Relaxed structures: Ge2Sb2Te5

In Ge2Sb2Te5, every Te atom was replaced by S or Se. Each began in the structure of Ge2Sb2Te5, and the atoms and the lattice relaxed within its symmetry.

Ge2Sb2Te5 (Cm), relaxed in LDA (CP2K):
{"group": "Cm", "cell": {"a": 13.316, "b": 6.003, "c": 9.409, "beta": 134.56}, "sites": [["Ge", "2a", 0.0836, 0, 0.361], ["Ge", "2a", 0.4836, 0, 0.9783], ["Sb", "2a", 0.1863, 0.5, 0.8007], ["Sb", "2a", 0.3175, 0, 0.2079], ["Te", "2a", 0.0027, 0, 0.0049], ["Te", "2a", 0.1118, 0.5, 0.4081], ["Te", "2a", 0.2063, 0, 0.8037], ["Te", "2a", 0.3103, 0.5, 0.2225], ["Te", "2a", 0.3979, 0, 0.6128]]}

Ge2Sb2S5 (Cm), unstable to distortion according to a learned potential, relaxed in r2SCAN (VASP):
{"group": "Cm", "cell": {"a": 12.28, "b": 5.477, "c": 8.613, "beta": 131.79}, "sites": [["Ge", "2a", 0.0668, 0, 0.3463], ["Ge", "2a", 0.486, 0, 0.9723], ["S", "2a", 0.0115, 0, 0.0243], ["S", "2a", 0.084, 0.5, 0.3923], ["S", "2a", 0.2306, 0, 0.839], ["S", "2a", 0.3119, 0.5, 0.2032], ["S", "2a", 0.4248, 0, 0.6385], ["Sb", "2a", 0.177, 0.5, 0.7741], ["Sb", "2a", 0.3075, 0, 0.2101]]}

Ge2Sb2S5 (Cm), unstable to distortion according to a learned potential, relaxed in PBEsol (GPAW):
{"group": "Cm", "cell": {"a": 12.139, "b": 5.398, "c": 8.567, "beta": 134.24}, "sites": [["Ge", "2a", 0.0893, 0, 0.373], ["Ge", "2a", 0.4861, 0, 0.9815], ["S", "2a", 0.0066, 0, 0.0184], ["S", "2a", 0.0928, 0.5, 0.3911], ["S", "2a", 0.2176, 0, 0.8158], ["S", "2a", 0.3089, 0.5, 0.2019], ["S", "2a", 0.4072, 0, 0.614], ["Sb", "2a", 0.1835, 0.5, 0.7863], ["Sb", "2a", 0.308, 0, 0.218]]}

Ge2Sb2S5 (Cm), unstable to distortion according to a learned potential, relaxed in LDA (CP2K):
{"group": "Cm", "cell": {"a": 12.018, "b": 5.385, "c": 8.488, "beta": 133.75}, "sites": [["Ge", "2a", 0.0843, 0, 0.3676], ["Ge", "2a", 0.4851, 0, 0.9744], ["S", "2a", 0.008, 0, 0.0207], ["S", "2a", 0.0962, 0.5, 0.3962], ["S", "2a", 0.2196, 0, 0.8174], ["S", "2a", 0.3112, 0.5, 0.2087], ["S", "2a", 0.4075, 0, 0.6198], ["Sb", "2a", 0.181, 0.5, 0.782], ["Sb", "2a", 0.307, 0, 0.2132]]}

Ge2Sb2Se5 (Cm), relaxed in r2SCAN (VASP):
{"group": "Cm", "cell": {"a": 12.737, "b": 5.706, "c": 8.975, "beta": 132.59}, "sites": [["Ge", "2a", 0.0718, 0, 0.3531], ["Ge", "2a", 0.4861, 0, 0.9725], ["Sb", "2a", 0.1754, 0.5, 0.7739], ["Sb", "2a", 0.3067, 0, 0.205], ["Se", "2a", 0.0115, 0, 0.0213], ["Se", "2a", 0.0963, 0.5, 0.4021], ["Se", "2a", 0.2239, 0, 0.8283], ["Se", "2a", 0.3133, 0.5, 0.2155], ["Se", "2a", 0.415, 0, 0.6283]]}

Ge2Sb2Se5 (Cm), relaxed in PBEsol (GPAW):
{"group": "Cm", "cell": {"a": 12.601, "b": 5.635, "c": 8.9, "beta": 134.48}, "sites": [["Ge", "2a", 0.0908, 0, 0.3706], ["Ge", "2a", 0.4854, 0, 0.9843], ["Sb", "2a", 0.186, 0.5, 0.7934], ["Sb", "2a", 0.3128, 0, 0.2186], ["Se", "2a", 0.0039, 0, 0.0101], ["Se", "2a", 0.1, 0.5, 0.3946], ["Se", "2a", 0.2101, 0, 0.8087], ["Se", "2a", 0.3082, 0.5, 0.2082], ["Se", "2a", 0.4028, 0, 0.6115]]}

Ge2Sb2Se5 (Cm), relaxed in LDA (CP2K):
{"group": "Cm", "cell": {"a": 12.509, "b": 5.621, "c": 8.841, "beta": 134.21}, "sites": [["Ge", "2a", 0.0869, 0, 0.3655], ["Ge", "2a", 0.4845, 0, 0.9788], ["Sb", "2a", 0.1838, 0.5, 0.791], ["Sb", "2a", 0.3131, 0, 0.2146], ["Se", "2a", 0.0048, 0, 0.0123], ["Se", "2a", 0.1023, 0.5, 0.3985], ["Se", "2a", 0.2122, 0, 0.8113], ["Se", "2a", 0.3097, 0.5, 0.2124], ["Se", "2a", 0.4027, 0, 0.6155]]}
